SrCo4O7 (C2/c)

The starting structure is that of SrGa4O7 (C2/c), with Ga replaced by Co.

Method
VASP relaxed the atoms and the lattice in PBE+U, with PBE PAW potentials (O, Co, Sr_sv), a 520 eV cutoff, Gaussian smearing of 0.05 eV, U = 3.32 eV on Co d and 3×3×4 k-points along the computed cell's own vectors. r2SCAN was run once at that geometry, with no U, from the same starting spins. The spins are collinear and spin–orbit coupling is left out, so no moment has an orbital part. An atom's moment is the part within a sphere round it, so the atoms' moments needn't add up to the cell's. In a test, such moments on V to Ni lay typically 0.2 to 0.4 μB from measured ordered moments. In a test, a search of spin orders like the one below ended with antiparallel spins for three in four known antiferromagnets, and with parallel ones for seven in eight ferromagnets.

Computing times, on virtual CPUs of a shared Intel Xeon server
Method | k-points | Work | Runs | Total CPU time
PBE+U (VASP) | 3×3×4 | 1 cell of 24 atoms, relaxed | 35 | 45 h
r2SCAN (VASP) | 3×3×4 | 1 cell of 24 atoms, fixed geometry | 1 | 1.7 h
A total includes any relaxation, mostly from another method's geometry, and further runs for band edges, spin states, other properties or references, whose cells and meshes can differ.

The PBE+U formation energy is against the pure elements, each relaxed by the same method but with no U on Co. It includes the fitted corrections of Wang et al. (2021) that the Materials Project uses: −0.687 eV for each O and −1.638 eV for each Co. In a test on known compounds, such values lay typically 0.05 eV per atom from measured enthalpies, and over 0.18 in one case of ten. It doesn't show whether the crystal is stable against other compounds.

Structure
The crystal is monoclinic (C2/c). Its 24-atom cell in extended XYZ format, in Å:
24
Lattice="6.743 -4.6587 -0.055 6.743 4.6587 -0.055 -1.5919 0 5.5425" pbc="T T T"
O 5.549 -4.254 4.102
O 6.345 4.254 1.331
O 3.712 2.423 4.667
O 7.386 2.423 3.537
O 8.182 -2.422 0.765
O 4.508 -2.422 1.896
O 7.433 -0.319 2.94
O 3.665 -0.319 5.263
O 2.387 -0.591 0.429
O 10.303 -0.591 2.232
O 9.507 0.591 5.003
O 1.591 0.591 3.2
O 8.229 0.319 0.169
O 4.461 0.319 2.492
Co 3.357 0.881 3.819
Co 7.741 0.881 4.385
Co 8.537 -0.881 1.614
Co 4.153 -0.881 1.048
Co 10.722 -0.538 4.089
Co 0.376 -0.538 4.115
Co 11.518 0.538 1.317
Co 1.172 0.538 1.344
Sr 5.549 -1.641 4.102
Sr 6.345 1.641 1.331

Spin moments in μB, in the same order of atoms:
PBE+U: 0.00 0.00 0.00 0.00 0.00 0.00 0.08 −0.08 −0.13 0.13 −0.13 0.13 −0.08 0.08 2.87 −2.87 2.87 −2.87 −2.88 2.88 2.88 −2.88 0.00 0.00
r2SCAN: 0.00 0.00 0.01 −0.01 0.01 −0.01 0.09 −0.09 −0.14 0.14 −0.14 0.14 −0.09 0.09 2.76 −2.76 2.76 −2.76 −2.77 2.77 2.77 −2.77 0.00 0.00

Results
Property | Method and value
Net spin moment of the 24-atom cell | PBE+U gives 0.00 μB, r2SCAN gives 0.00 μB
Formation energy | PBE+U gives −1.622 eV/atom
Volume | PBE+U gives 14.47 Å³ per atom

In PBE+U the state given has antiparallel spins that cancel, and a gap at the computed k-points. Its spins started with sizes of 4 μB on Co. The crystal was first relaxed from a start with parallel spins, and two other patterns of signs were then tried at that geometry. The lower lay 270 meV per atom of Co below the first state, so it was relaxed in its turn and is the one given. The first had parallel spins, with a net moment of 32.00 μB for this cell. An order that wasn't tried may lie lower. The relaxation kept the symmetry of the atoms and their starting spins. Any distortions of under 0.02 Å were then averaged out.